Relaxed structures: Cd2SeS

In Cd2SeS, one Se atom in 6 (site 2 of 2) was replaced by N, As or I. All runs used one cell of 24 atoms, in which the atoms and the lattice relaxed.

Cd2SeS (P-4m2), relaxed in PBEsol (VASP):
{"group": "P-4m2", "cell": {"a": 4.224, "c": 17.841}, "sites": [["Cd", "2g", 0, 0.5, 0.237], ["Cd", "2g", 0, 0.5, 0.5878], ["Cd", "2g", 0, 0.5, 0.9211], ["S", "1a", 0, 0, 0], ["S", "2f", 0.5, 0.5, 0.1579], ["Se", "1c", 0.5, 0.5, 0.5], ["Se", "2e", 0, 0, 0.3246]]}

N substituting for Se (site 2 of 2) in Cd2SeS (P-4m2), 1 in 6, spin-polarized, relaxed in PBEsol (VASP):
{"group": "I-42m", "cell": {"a": 5.876, "c": 35.112}, "sites": [["Cd", "8i", 0.2148, 0.2148, 0.9652], ["Cd", "8i", 0.2445, 0.2445, 0.6264], ["Cd", "8i", 0.2463, 0.2463, 0.7911], ["N", "2a", 0, 0, 0], ["S", "4d", 0, 0.5, 0.25], ["S", "4e", 0, 0, 0.1666], ["S", "4e", 0, 0, 0.3311], ["Se", "2b", 0, 0, 0.5], ["Se", "8h", 0, 0.5, 0.0811]]}

As substituting for Se (site 2 of 2) in Cd2SeS (P-4m2), 1 in 6, spin-polarized, relaxed in PBEsol (VASP):
{"group": "I-42m", "cell": {"a": 5.901, "c": 36.459}, "sites": [["As", "2a", 0, 0, 0], ["Cd", "8i", 0.244, 0.244, 0.9561], ["Cd", "8i", 0.2498, 0.2498, 0.1317], ["Cd", "8i", 0.2499, 0.2499, 0.2894], ["S", "4d", 0, 0.5, 0.25], ["S", "4e", 0, 0, 0.1713], ["S", "4e", 0, 0, 0.3289], ["Se", "2b", 0, 0, 0.5], ["Se", "8h", 0, 0.5, 0.088]]}

I substituting for Se (site 2 of 2) in Cd2SeS (P-4m2), 1 in 6, relaxed in PBEsol (VASP):
{"group": "I-42m", "cell": {"a": 6.027, "c": 36.373}, "sites": [["Cd", "8i", 0.2231, 0.2231, 0.4495], ["Cd", "8i", 0.2475, 0.2475, 0.1353], ["Cd", "8i", 0.2483, 0.2483, 0.2882], ["I", "2a", 0, 0, 0], ["S", "4d", 0, 0.5, 0.25], ["S", "4e", 0, 0, 0.1736], ["S", "4e", 0, 0, 0.3274], ["Se", "2b", 0, 0, 0.5], ["Se", "8h", 0, 0.5, 0.0916]]}
